Relaxed structures: TiZrS3Se

In TiZrS3Se, every Zr atom was replaced by V, Nb, Mo or Sn. Each began in the structure of TiZrS3Se, and the atoms and the lattice relaxed within its symmetry.

TiZrS3Se (Cm), relaxed in r2SCAN+rVV10:
{"group": "Cm", "cell": {"a": 13.265, "b": 3.584, "c": 6.202, "beta": 117.48}, "sites": [["S", "2a", 0.1197, 0, 0.4677], ["S", "2a", 0.1231, 0.5, 0.9389], ["S", "2a", 0.3816, 0, 0.0611], ["Se", "2a", 0.3685, 0.5, 0.5264], ["Ti", "2a", 0.0029, 0.5, 0.4995], ["Zr", "2a", 0.0042, 0, 0.0064]]}

TiVS3Se (Cm), spin-polarized, relaxed in rVV10:
{"group": "Cm", "cell": {"a": 13.128, "b": 3.38, "c": 5.883, "beta": 116.14}, "sites": [["S", "2a", 0.121, 0.5, 0.2811], ["S", "2a", 0.1248, 0, 0.7907], ["S", "2a", 0.3816, 0, 0.7213], ["Se", "2a", 0.3645, 0.5, 0.1963], ["Ti", "2a", 0.0053, 0.5, 0.5111], ["V", "2a", 0.0029, 0, 0.9995]]}

TiNbS3Se (Cm), relaxed in rVV10:
{"group": "Cm", "cell": {"a": 13.299, "b": 3.452, "c": 5.988, "beta": 116.67}, "sites": [["Nb", "2a", 0.0031, 0, 0.0057], ["S", "2a", 0.1255, 0, 0.4646], ["S", "2a", 0.127, 0.5, 0.9543], ["S", "2a", 0.3767, 0, 0.0486], ["Se", "2a", 0.364, 0.5, 0.5283], ["Ti", "2a", 0.0036, 0.5, 0.4985]]}

TiMoS3Se (Cm), unstable to distortion according to a learned potential, relaxed in rVV10:
{"group": "Cm", "cell": {"a": 13.286, "b": 3.36, "c": 5.844, "beta": 115.74}, "sites": [["Mo", "2a", 0.0022, 0, 0.002], ["S", "2a", 0.1266, 0.5, 0.2924], ["S", "2a", 0.127, 0, 0.7872], ["S", "2a", 0.3768, 0, 0.7078], ["Se", "2a", 0.3627, 0.5, 0.1972], ["Ti", "2a", 0.0047, 0.5, 0.5134]]}

TiSnS3Se (Cm), relaxed in rVV10:
{"group": "Cm", "cell": {"a": 13.447, "b": 3.589, "c": 6.479, "beta": 118.5}, "sites": [["S", "2a", 0.1193, 0.5, 0.9428], ["S", "2a", 0.1266, 0, 0.4722], ["S", "2a", 0.3796, 0, 0.082], ["Se", "2a", 0.3675, 0.5, 0.5096], ["Sn", "2a", 0.4865, 0.5, 0.9779], ["Ti", "2a", 0.0204, 0.5, 0.5155]]}

TiMoS3Se (Cm), held on the lattice of TiZrS3Se, spin-polarized, relaxed in r2SCAN+rVV10:
{"group": "Cm", "cell": {"a": 13.257, "b": 3.587, "c": 6.2, "beta": 117.45}, "sites": [["Mo", "2a", 0.0105, 0, 0.0106], ["S", "2a", 0.1162, 0, 0.4584], ["S", "2a", 0.1178, 0.5, 0.951], ["S", "2a", 0.3869, 0, 0.0544], ["Se", "2a", 0.3715, 0.5, 0.5448], ["Ti", "2a", 0.4972, 0, 0.4807]]}

TiMoS3Se (Cm), held on the lattice of TiZrS3Se, spin-polarized, relaxed in rVV10:
{"group": "Cm", "cell": {"a": 13.243, "b": 3.62, "c": 6.251, "beta": 117.67}, "sites": [["Mo", "2a", 0.0112, 0, 0.0114], ["S", "2a", 0.1183, 0, 0.4607], ["S", "2a", 0.1202, 0.5, 0.9549], ["S", "2a", 0.3843, 0, 0.0519], ["Se", "2a", 0.3688, 0.5, 0.5432], ["Ti", "2a", 0.4971, 0, 0.4778]]}
